Relaxed structures: GaB5As6

A uniaxial stress strained GaB5As6 along [001]. Positive strain is tensile. Indices refer to the conventional cell of the ordered crystal (Pmm2). The atoms and the rest of the lattice relaxed, so that the only stress is the imposed one.

GaB5As6 (Pmm2), relaxed in r2SCAN+D3(BJ) (VASP):
{"group": "Pmm2", "cell": {"a": 3.456, "b": 10.462, "c": 4.922}, "sites": [["As", "1b", 0, 0.5, 0.7433], ["As", "1c", 0.5, 0, 0.3122], ["As", "2g", 0, 0.1888, 0.7374], ["As", "2h", 0.5, 0.3383, 0.2395], ["B", "1d", 0.5, 0.5, 0.4956], ["B", "2g", 0, 0.3424, 0.996], ["B", "2h", 0.5, 0.1798, 0.5018], ["Ga", "1a", 0, 0, 0.9996]]}

GaB5As6 (Pmm2), relaxed in LDA (CP2K):
{"group": "Pmm2", "cell": {"a": 3.431, "b": 10.391, "c": 4.887}, "sites": [["As", "1b", 0, 0.5, 0.7434], ["As", "1c", 0.5, 0, 0.314], ["As", "2g", 0, 0.1897, 0.7366], ["As", "2h", 0.5, 0.3385, 0.2395], ["B", "1d", 0.5, 0.5, 0.4959], ["B", "2g", 0, 0.3427, 0.9965], ["B", "2h", 0.5, 0.18, 0.5016], ["Ga", "1a", 0, 0, 0.9983]]}

GaB5As6 (Pmm2), -1% uniaxial strain along [001], relaxed in r2SCAN (VASP):
{"group": "Pmm2", "cell": {"a": 3.479, "b": 10.531, "c": 4.894}, "sites": [["As", "1b", 0, 0.5, 0.7433], ["As", "1c", 0.5, 0, 0.312], ["As", "2g", 0, 0.1889, 0.7376], ["As", "2h", 0.5, 0.3384, 0.2395], ["B", "1d", 0.5, 0.5, 0.4957], ["B", "2g", 0, 0.3425, 0.996], ["B", "2h", 0.5, 0.1798, 0.5018], ["Ga", "1a", 0, 0, 0.9993]]}

GaB5As6 (Pmm2), -1% uniaxial strain along [001], relaxed in PBEsol (GPAW):
{"group": "Pmm2", "cell": {"a": 3.47, "b": 10.525, "c": 4.885}, "sites": [["As", "1b", 0, 0.5, 0.7428], ["As", "1c", 0.5, 0, 0.3172], ["As", "2g", 0, 0.1907, 0.7364], ["As", "2h", 0.5, 0.3388, 0.239], ["B", "1d", 0.5, 0.5, 0.4958], ["B", "2g", 0, 0.3433, 0.9965], ["B", "2h", 0.5, 0.1806, 0.5015], ["Ga", "1a", 0, 0, 0.9975]]}

GaB5As6 (Pmm2), -1% uniaxial strain along [001], relaxed in LDA (CP2K):
{"group": "Pmm2", "cell": {"a": 3.438, "b": 10.418, "c": 4.838}, "sites": [["As", "1b", 0, 0.5, 0.7433], ["As", "1c", 0.5, 0, 0.3143], ["As", "2g", 0, 0.1899, 0.7368], ["As", "2h", 0.5, 0.3386, 0.2394], ["B", "1d", 0.5, 0.5, 0.496], ["B", "2g", 0, 0.3429, 0.9966], ["B", "2h", 0.5, 0.1801, 0.5015], ["Ga", "1a", 0, 0, 0.9977]]}

GaB5As6 (Pmm2), -2% uniaxial strain along [001], relaxed in r2SCAN (VASP):
{"group": "Pmm2", "cell": {"a": 3.486, "b": 10.558, "c": 4.844}, "sites": [["As", "1b", 0, 0.5, 0.7431], ["As", "1c", 0.5, 0, 0.3123], ["As", "2g", 0, 0.1891, 0.7378], ["As", "2h", 0.5, 0.3386, 0.2394], ["B", "1d", 0.5, 0.5, 0.4958], ["B", "2g", 0, 0.3427, 0.9961], ["B", "2h", 0.5, 0.1799, 0.5018], ["Ga", "1a", 0, 0, 0.9987]]}

GaB5As6 (Pmm2), -2% uniaxial strain along [001], relaxed in PBEsol (GPAW):
{"group": "Pmm2", "cell": {"a": 3.477, "b": 10.556, "c": 4.836}, "sites": [["As", "1b", 0, 0.5, 0.7426], ["As", "1c", 0.5, 0, 0.3178], ["As", "2g", 0, 0.1908, 0.7366], ["As", "2h", 0.5, 0.339, 0.239], ["B", "1d", 0.5, 0.5, 0.4958], ["B", "2g", 0, 0.3435, 0.9965], ["B", "2h", 0.5, 0.1807, 0.5014], ["Ga", "1a", 0, 0, 0.9968]]}

GaB5As6 (Pmm2), -2% uniaxial strain along [001], relaxed in LDA (CP2K):
{"group": "Pmm2", "cell": {"a": 3.445, "b": 10.446, "c": 4.789}, "sites": [["As", "1b", 0, 0.5, 0.7431], ["As", "1c", 0.5, 0, 0.3148], ["As", "2g", 0, 0.1901, 0.737], ["As", "2h", 0.5, 0.3388, 0.2394], ["B", "1d", 0.5, 0.5, 0.4961], ["B", "2g", 0, 0.3431, 0.9967], ["B", "2h", 0.5, 0.1802, 0.5014], ["Ga", "1a", 0, 0, 0.9972]]}

GaB5As6 (Pmm2), -3% uniaxial strain along [001], relaxed in r2SCAN (VASP):
{"group": "Pmm2", "cell": {"a": 3.494, "b": 10.587, "c": 4.795}, "sites": [["As", "1b", 0, 0.5, 0.743], ["As", "1c", 0.5, 0, 0.3126], ["As", "2g", 0, 0.1893, 0.738], ["As", "2h", 0.5, 0.3387, 0.2394], ["B", "1d", 0.5, 0.5, 0.4959], ["B", "2g", 0, 0.3429, 0.9962], ["B", "2h", 0.5, 0.18, 0.5017], ["Ga", "1a", 0, 0, 0.998]]}

GaB5As6 (Pmm2), -3% uniaxial strain along [001], relaxed in PBEsol (GPAW):
{"group": "Pmm2", "cell": {"a": 3.482, "b": 10.594, "c": 4.787}, "sites": [["As", "1b", 0, 0.5, 0.7424], ["As", "1c", 0.5, 0, 0.3191], ["As", "2g", 0, 0.1911, 0.737], ["As", "2h", 0.5, 0.3392, 0.239], ["B", "1d", 0.5, 0.5, 0.4959], ["B", "2g", 0, 0.3438, 0.9965], ["B", "2h", 0.5, 0.1809, 0.501], ["Ga", "1a", 0, 0, 0.9955]]}

GaB5As6 (Pmm2), -3% uniaxial strain along [001], relaxed in r2SCAN+D3(BJ) (VASP):
{"group": "Pmm2", "cell": {"a": 3.478, "b": 10.544, "c": 4.774}, "sites": [["As", "1b", 0, 0.5, 0.743], ["As", "1c", 0.5, 0, 0.3127], ["As", "2g", 0, 0.1894, 0.7379], ["As", "2h", 0.5, 0.3387, 0.2395], ["B", "1d", 0.5, 0.5, 0.4961], ["B", "2g", 0, 0.343, 0.9965], ["B", "2h", 0.5, 0.18, 0.5015], ["Ga", "1a", 0, 0, 0.9972]]}

GaB5As6 (Pmm2), -3% uniaxial strain along [001], relaxed in LDA (CP2K):
{"group": "Pmm2", "cell": {"a": 3.453, "b": 10.476, "c": 4.74}, "sites": [["As", "1b", 0, 0.5, 0.7429], ["As", "1c", 0.5, 0, 0.3153], ["As", "2g", 0, 0.1903, 0.7372], ["As", "2h", 0.5, 0.3389, 0.2394], ["B", "1d", 0.5, 0.5, 0.4962], ["B", "2g", 0, 0.3433, 0.9967], ["B", "2h", 0.5, 0.1803, 0.5013], ["Ga", "1a", 0, 0, 0.9965]]}

GaB5As6 (Pmm2), -3% uniaxial strain along [001], other dimensions held, relaxed in r2SCAN (VASP):
{"group": "Pmm2", "cell": {"a": 3.472, "b": 10.506, "c": 4.795}, "sites": [["As", "1b", 0, 0.5, 0.7429], ["As", "1c", 0.5, 0, 0.3127], ["As", "2g", 0, 0.1893, 0.7377], ["As", "2h", 0.5, 0.3386, 0.2394], ["B", "1d", 0.5, 0.5, 0.496], ["B", "2g", 0, 0.3429, 0.9965], ["B", "2h", 0.5, 0.1799, 0.5016], ["Ga", "1a", 0, 0, 0.998]]}

GaB5As6 (Pmm2), -3% uniaxial strain along [001], other dimensions held, relaxed in PBEsol (GPAW):
{"group": "Pmm2", "cell": {"a": 3.462, "b": 10.497, "c": 4.787}, "sites": [["As", "1b", 0, 0.5, 0.7423], ["As", "1c", 0.5, 0, 0.319], ["As", "2g", 0, 0.1912, 0.7366], ["As", "2h", 0.5, 0.3391, 0.2389], ["B", "1d", 0.5, 0.5, 0.4961], ["B", "2g", 0, 0.3437, 0.9971], ["B", "2h", 0.5, 0.1808, 0.501], ["Ga", "1a", 0, 0, 0.9955]]}

GaB5As6 (Pmm2), -3% uniaxial strain along [001], other dimensions held, relaxed in LDA (CP2K):
{"group": "Pmm2", "cell": {"a": 3.431, "b": 10.391, "c": 4.74}, "sites": [["As", "1b", 0, 0.5, 0.7428], ["As", "1c", 0.5, 0, 0.3155], ["As", "2g", 0, 0.1903, 0.7369], ["As", "2h", 0.5, 0.3388, 0.2393], ["B", "1d", 0.5, 0.5, 0.4963], ["B", "2g", 0, 0.3433, 0.9971], ["B", "2h", 0.5, 0.1803, 0.5012], ["Ga", "1a", 0, 0, 0.9964]]}
